Computed properties of Ta7VC4 (Pm)

This crystal was derived from Nb2C (Pnma) by replacing 87.5% of the Nb by Ta in an ordered pattern, then replacing Nb by V.

Method
r2SCAN: meta-GGA DFT (our DFT code), gave the structure
HSE06: hybrid DFT (our DFT code), relaxed for itself
PBEsol: plane-wave DFT (our DFT code), relaxed for itself
PET-MAD-S 1.6: machine-learned potential, relaxed for itself

Computing times, on virtual CPUs of a shared AMD EPYC server
Method | k-points | One run
r2SCAN (our DFT code) | 3×11×7 | 2.9 min on 1 CPU
r2SCAN (VASP) | 3×11×7 | not given
PBEsol (our DFT code) | 3×11×7 | 82 s on 1 CPU
SCAN (VASP) | 3×11×7 | not given
v2-sregTM (VASP) | 3×11×7 | not given
HSEsol (our DFT code) | 3×10×7 | 94 s on 6 CPUs
HSE06 (our DFT code) | 3×10×7 | 1.7 min on 6 CPUs
PET-MAD-S 1.6 | n/a | under 1 s on 1 CPU
One run is the wall time to compute the 12-atom cell from scratch, at fixed geometry with those k-points, plus any analysis of its bands, orbitals and charges, which differs between methods.

The formation energy's elemental references include diamond-cubic C. HSE06 tends to make a metal's bands too wide and its moments too large, so a GGA is often nearer to measurement. The density of states is a broadened average over interpolated bands, and can be 20% or more from the value at the Fermi level itself.

Properties
Property | r2SCAN | HSE06 | PBEsol | PET-MAD-S 1.6
Formation energy (eV/atom) | −0.679 | −0.730 | −0.621 | −0.675
Volume per atom (Å³) | 13.46 | 13.36 | 13.26 | 13.40
Bulk modulus (GPa) | n/a | n/a | n/a | 250
Density of states within 0.4 eV of E_F (states/eV per atom) | 0.27 | 0.19 | 0.32 | n/a

It has no band gap in r2SCAN, and the states at the Fermi level are mainly Ta d and V d. It has none in HSEsol or HSE06 either.

Stability
At 0 K, PET-MAD-S 1.6 finds no imaginary vibration in a supercell of 48 atoms.

Structure
The crystal is monoclinic (Pm). Its primitive cell in POSCAR format:
Ta7VC4
1.0
10.8166 0 -0.0174
0 3.0505 0
-0.0079 0 4.8936
C Ta V
4 7 1
Direct
0.382 0.25 0.4892
0.6195 0.75 0.4985
0.1239 0.75 0.9896
0.8752 0.25 0.0083
0.0454 0.25 0.2491
0.953 0.75 0.7467
0.4572 0.75 0.7555
0.2059 0.25 0.7338
0.7918 0.75 0.2621
0.2995 0.75 0.2356
0.7015 0.25 0.7645
0.5452 0.25 0.2671